Relaxed structures: TiNbV4

In TiNbV4, one Nb atom in 4 was replaced by Zr, Ta or W. All runs used one cell of 24 atoms, in which the atoms and the lattice relaxed.

TiNbV4 (F-43m), relaxed in r2SCAN+SOC:
{"group": "F-43m", "cell": {"a": 7.095}, "sites": [["Nb", "4d", 0.25, 0.25, 0.75], ["Ti", "4a", 0, 0, 0], ["V", "16e", 0.1251, 0.1251, 0.3749]]}

Zr substituting for Nb in TiNbV4 (F-43m), 1 in 4, relaxed in r2SCAN:
{"group": "P-43m", "cell": {"a": 7.124}, "sites": [["Nb", "3c", 0, 0.5, 0.5], ["Ti", "4e", 0.2523, 0.2523, 0.2523], ["V", "4e", 0.3758, 0.3758, 0.6242], ["V", "12i", 0.1282, 0.1282, 0.6192], ["Zr", "1a", 0, 0, 0]]}

Zr substituting for Nb in TiNbV4 (F-43m), 1 in 4, relaxed in PBEsol:
{"group": "P-43m", "cell": {"a": 7.061}, "sites": [["Nb", "3c", 0, 0.5, 0.5], ["Ti", "4e", 0.2523, 0.2523, 0.2523], ["V", "4e", 0.3756, 0.3756, 0.6244], ["V", "12i", 0.1273, 0.1273, 0.6205], ["Zr", "1a", 0, 0, 0]]}

Zr substituting for Nb in TiNbV4 (F-43m), 1 in 4, relaxed in r2SCAN+SOC:
{"group": "P-43m", "cell": {"a": 7.124}, "sites": [["Nb", "3c", 0, 0.5, 0.5], ["Ti", "4e", 0.2523, 0.2523, 0.2523], ["V", "4e", 0.3758, 0.3758, 0.6242], ["V", "12i", 0.1282, 0.1282, 0.6193], ["Zr", "1a", 0, 0, 0]]}

Ta substituting for Nb in TiNbV4 (F-43m), 1 in 4, relaxed in r2SCAN:
{"group": "P-43m", "cell": {"a": 7.092}, "sites": [["Nb", "3c", 0, 0.5, 0.5], ["Ta", "1a", 0, 0, 0], ["Ti", "4e", 0.2495, 0.2495, 0.2495], ["V", "4e", 0.3748, 0.3748, 0.6252], ["V", "12i", 0.1238, 0.1238, 0.6269]]}

Ta substituting for Nb in TiNbV4 (F-43m), 1 in 4, relaxed in PBEsol:
{"group": "P-43m", "cell": {"a": 7.033}, "sites": [["Nb", "3c", 0, 0.5, 0.5], ["Ta", "1a", 0, 0, 0], ["Ti", "4e", 0.2496, 0.2496, 0.2496], ["V", "4e", 0.3751, 0.3751, 0.6249], ["V", "12i", 0.1241, 0.1241, 0.6263]]}

Ta substituting for Nb in TiNbV4 (F-43m), 1 in 4, relaxed in r2SCAN+SOC:
{"group": "P-43m", "cell": {"a": 7.091}, "sites": [["Nb", "3c", 0, 0.5, 0.5], ["Ta", "1a", 0, 0, 0], ["Ti", "4e", 0.2496, 0.2496, 0.2496], ["V", "4e", 0.3748, 0.3748, 0.6252], ["V", "12i", 0.1238, 0.1238, 0.6268]]}

Ta substituting for Nb in TiNbV4 (F-43m), 1 in 4, relaxed in HSE06:
{"group": "P-43m", "cell": {"a": 7.051}, "sites": [["Nb", "3c", 0, 0.5, 0.5], ["Ta", "1a", 0, 0, 0], ["Ti", "4e", 0.2497, 0.2497, 0.2497], ["V", "4e", 0.3739, 0.3739, 0.6261], ["V", "12i", 0.1226, 0.1226, 0.6282]]}

W substituting for Nb in TiNbV4 (F-43m), 1 in 4, relaxed in r2SCAN:
{"group": "P-43m", "cell": {"a": 7.071}, "sites": [["Nb", "3c", 0, 0.5, 0.5], ["Ti", "4e", 0.2483, 0.2483, 0.2483], ["V", "4e", 0.3744, 0.3744, 0.6256], ["V", "12i", 0.1223, 0.1223, 0.6291], ["W", "1a", 0, 0, 0]]}

W substituting for Nb in TiNbV4 (F-43m), 1 in 4, relaxed in PBEsol:
{"group": "P-43m", "cell": {"a": 7.014}, "sites": [["Nb", "3c", 0, 0.5, 0.5], ["Ti", "4e", 0.2483, 0.2483, 0.2483], ["V", "4e", 0.3747, 0.3747, 0.6253], ["V", "12i", 0.1227, 0.1227, 0.6285], ["W", "1a", 0, 0, 0]]}

W substituting for Nb in TiNbV4 (F-43m), 1 in 4, relaxed in r2SCAN+SOC:
{"group": "P-43m", "cell": {"a": 7.07}, "sites": [["Nb", "3c", 0, 0.5, 0.5], ["Ti", "4e", 0.2485, 0.2485, 0.2485], ["V", "4e", 0.3743, 0.3743, 0.6257], ["V", "12i", 0.1223, 0.1223, 0.629], ["W", "1a", 0, 0, 0]]}

W substituting for Nb in TiNbV4 (F-43m), 1 in 4, relaxed in HSE06:
{"group": "P-43m", "cell": {"a": 7.029}, "sites": [["Nb", "3c", 0, 0.5, 0.5], ["Ti", "4e", 0.2488, 0.2488, 0.2488], ["V", "4e", 0.3732, 0.3732, 0.6268], ["V", "12i", 0.121, 0.121, 0.6299], ["W", "1a", 0, 0, 0]]}
